Relaxed structures: Fe9Co2Pt

One point defect at a time was put into Fe9Co2Pt: Fe vacancy (next to 4 Co and 10 Fe); Pt-on-Fe antisite (next to 4 Co and 10 Fe); Co vacancy. The perfect cell has 24 atoms. Its lattice was held, and the atoms relaxed.

Fe9Co2Pt (P4/mmm), spin-polarized, relaxed in r2SCAN:
{"group": "P4/mmm", "cell": {"a": 4.083, "c": 8.638}, "sites": [["Co", "2g", 0, 0, 0.3366], ["Fe", "1c", 0.5, 0.5, 0], ["Fe", "2e", 0, 0.5, 0.5], ["Fe", "2h", 0.5, 0.5, 0.3373], ["Fe", "4i", 0, 0.5, 0.1774], ["Pt", "1a", 0, 0, 0]]}

A neutral Fe vacancy (next to 4 Co and 10 Fe) in Fe9Co2Pt (P4/mmm), 24-atom cell, spin-polarized, relaxed in r2SCAN (doubtful: the result may have an error that comes from the set-up or the analysis):
{"group": "Fmmm", "cell": {"a": 8.167, "b": 8.167, "c": 17.275}, "sites": [["Co", "16m", 0, 0.2491, 0.0818], ["Fe", "4a", 0, 0, 0], ["Fe", "8d", 0.25, 0, 0.25], ["Fe", "8e", 0.25, 0.25, 0], ["Fe", "8i", 0, 0, 0.1596], ["Fe", "8i", 0, 0, 0.338], ["Fe", "16j", 0.25, 0.25, 0.1603], ["Fe", "16n", 0.2397, 0, 0.4215], ["Pt", "8c", 0, 0.25, 0.25]]}

A neutral Fe vacancy (next to 4 Co and 10 Fe) in Fe9Co2Pt (P4/mmm), 24-atom cell, spin-polarized, relaxed in PBEsol (doubtful: the result may have an error that comes from the set-up or the analysis):
{"group": "Fmmm", "cell": {"a": 8.035, "b": 8.035, "c": 17.143}, "sites": [["Co", "16m", 0, 0.2476, 0.42], ["Fe", "4a", 0, 0, 0], ["Fe", "8d", 0.25, 0, 0.25], ["Fe", "8e", 0.25, 0.25, 0], ["Fe", "8i", 0, 0, 0.1581], ["Fe", "8i", 0, 0, 0.3393], ["Fe", "16j", 0.25, 0.25, 0.1595], ["Fe", "16n", 0.2437, 0, 0.4211], ["Pt", "8c", 0, 0.25, 0.25]]}

A neutral Pt-on-Fe antisite (next to 4 Co and 10 Fe) in Fe9Co2Pt (P4/mmm), 24-atom cell, spin-polarized, relaxed in r2SCAN (doubtful: the result may have an error that comes from the set-up or the analysis):
{"group": "Fmmm", "cell": {"a": 8.167, "b": 8.167, "c": 17.275}, "sites": [["Co", "16m", 0, 0.2444, 0.0838], ["Fe", "4a", 0, 0, 0], ["Fe", "8d", 0.25, 0, 0.25], ["Fe", "8e", 0.25, 0.25, 0], ["Fe", "8i", 0, 0, 0.1632], ["Fe", "8i", 0, 0, 0.3385], ["Fe", "16j", 0.25, 0.25, 0.162], ["Fe", "16n", 0.2456, 0, 0.083], ["Pt", "4b", 0, 0, 0.5], ["Pt", "8c", 0, 0.25, 0.25]]}

A neutral Pt-on-Fe antisite (next to 4 Co and 10 Fe) in Fe9Co2Pt (P4/mmm), 24-atom cell, spin-polarized, relaxed in PBEsol (doubtful: the result may have an error that comes from the set-up or the analysis):
{"group": "Fmmm", "cell": {"a": 8.035, "b": 8.035, "c": 17.143}, "sites": [["Co", "16m", 0, 0.2424, 0.0841], ["Fe", "4a", 0, 0, 0], ["Fe", "8d", 0.25, 0, 0.25], ["Fe", "8e", 0.25, 0.25, 0], ["Fe", "8i", 0, 0, 0.1631], ["Fe", "8i", 0, 0, 0.34], ["Fe", "16j", 0.25, 0.25, 0.1613], ["Fe", "16n", 0.2435, 0, 0.0832], ["Pt", "4b", 0, 0, 0.5], ["Pt", "8c", 0, 0.25, 0.25]]}

A neutral Co vacancy in Fe9Co2Pt (P4/mmm), 24-atom cell, spin-polarized, relaxed in r2SCAN:
{"group": "I4mm", "cell": {"a": 5.775, "c": 17.275}, "sites": [["Co", "2a", 0, 0, 0.1671], ["Co", "2a", 0, 0, 0.6694], ["Co", "2a", 0, 0, 0.8319], ["Fe", "4b", 0, 0.5, 0.1696], ["Fe", "4b", 0, 0.5, 0.3315], ["Fe", "4b", 0, 0.5, 0.4996], ["Fe", "8c", 0.244, 0.244, 0.4092], ["Fe", "8c", 0.2441, 0.2441, 0.2518], ["Fe", "8c", 0.2498, 0.2498, 0.0889], ["Pt", "2a", 0, 0, 0.5011], ["Pt", "2a", 0, 0, 0.9983]]}

A neutral Co vacancy in Fe9Co2Pt (P4/mmm), 24-atom cell, spin-polarized, relaxed in PBEsol:
{"group": "I4mm", "cell": {"a": 5.682, "c": 17.143}, "sites": [["Co", "2a", 0, 0, 0.1672], ["Co", "2a", 0, 0, 0.6712], ["Co", "2a", 0, 0, 0.8314], ["Fe", "4b", 0, 0.5, 0.1701], ["Fe", "4b", 0, 0.5, 0.3311], ["Fe", "4b", 0, 0.5, 0.4994], ["Fe", "8c", 0.243, 0.243, 0.4083], ["Fe", "8c", 0.2433, 0.2433, 0.2522], ["Fe", "8c", 0.2496, 0.2496, 0.0896], ["Pt", "2a", 0, 0, 0.5012], ["Pt", "2a", 0, 0, 0.9965]]}
